Relaxed structures: K2NiF4

In K2NiF4, every Ni atom was replaced by Mg or Pd. Each began in the structure of K2NiF4, and the atoms and the lattice relaxed within its symmetry.

K2NiF4 (I4/mmm), spin-polarized, not the ground state, relaxed in PBE (GPAW):
{"group": "I4/mmm", "cell": {"a": 4.085, "c": 13.207}, "sites": [["F", "4c", 0, 0.5, 0], ["F", "4e", 0, 0, 0.1535], ["K", "4e", 0, 0, 0.3551], ["Ni", "2a", 0, 0, 0]]}

K2PdF4 (I4/mmm), held on the lattice of K2NiF4, relaxed in PBE (GPAW):
{"group": "I4/mmm", "cell": {"a": 4.085, "c": 13.207}, "sites": [["F", "4c", 0, 0.5, 0], ["F", "4e", 0, 0, 0.166], ["K", "4e", 0, 0, 0.3547], ["Pd", "2a", 0, 0, 0]]}
